Relaxed structures: Sr2HfRuO6

Biaxial strain was applied to Sr2HfRuO6 in the (100) plane. Positive strain is tensile. Indices refer to the conventional cell of the ordered crystal (C2/m). The atoms and the rest of the lattice relaxed, so that the only stress is the imposed one.

Sr2HfRuO6 (C2/m), -1% biaxial strain in the (100) plane, spin-polarized, relaxed in PBEsol (VASP):
{"group": "C2/m", "cell": {"a": 9.753, "b": 5.57, "c": 5.616, "beta": 125.03}, "sites": [["Hf", "2c", 0, 0, 0.5], ["O", "4i", 0.2454, 0.5, 0.2991], ["O", "8j", 0.0289, 0.2542, 0.7836], ["Ru", "2b", 0, 0.5, 0], ["Sr", "4i", 0.2489, 0, 0.2445]]}

Sr2HfRuO6 (C2/m), -0.5% biaxial strain in the (100) plane, spin-polarized, relaxed in PBEsol (VASP):
{"group": "C2/m", "cell": {"a": 9.75, "b": 5.598, "c": 5.644, "beta": 125.23}, "sites": [["Hf", "2c", 0, 0, 0.5], ["O", "4i", 0.2454, 0.5, 0.2993], ["O", "8j", 0.0287, 0.2542, 0.7833], ["Ru", "2b", 0, 0.5, 0], ["Sr", "4i", 0.2489, 0, 0.2448]]}

Sr2HfRuO6 (C2/m), +0.5% biaxial strain in the (100) plane, spin-polarized, relaxed in PBEsol (VASP):
{"group": "C2/m", "cell": {"a": 9.747, "b": 5.654, "c": 5.701, "beta": 125.61}, "sites": [["Hf", "2c", 0, 0, 0.5], ["O", "4i", 0.2453, 0.5, 0.2997], ["O", "8j", 0.0283, 0.254, 0.7828], ["Ru", "2b", 0, 0.5, 0], ["Sr", "4i", 0.2488, 0, 0.2453]]}

Sr2HfRuO6 (C2/m), +1% biaxial strain in the (100) plane, spin-polarized, relaxed in PBEsol (VASP):
{"group": "C2/m", "cell": {"a": 9.747, "b": 5.683, "c": 5.729, "beta": 125.79}, "sites": [["Hf", "2c", 0, 0, 0.5], ["O", "4i", 0.2452, 0.5, 0.3], ["O", "8j", 0.0282, 0.2539, 0.7827], ["Ru", "2b", 0, 0.5, 0], ["Sr", "4i", 0.2488, 0, 0.2455]]}

Sr2HfRuO6 (C2/m), +1% biaxial strain in the (100) plane, other dimensions held, spin-polarized, relaxed in PBEsol (VASP):
{"group": "C2/m", "cell": {"a": 9.781, "b": 5.683, "c": 5.729, "beta": 125.69}, "sites": [["Hf", "2c", 0, 0, 0.5], ["O", "4i", 0.2453, 0.5, 0.2983], ["O", "8j", 0.0275, 0.254, 0.7819], ["Ru", "2b", 0, 0.5, 0], ["Sr", "4i", 0.2488, 0, 0.2456]]}
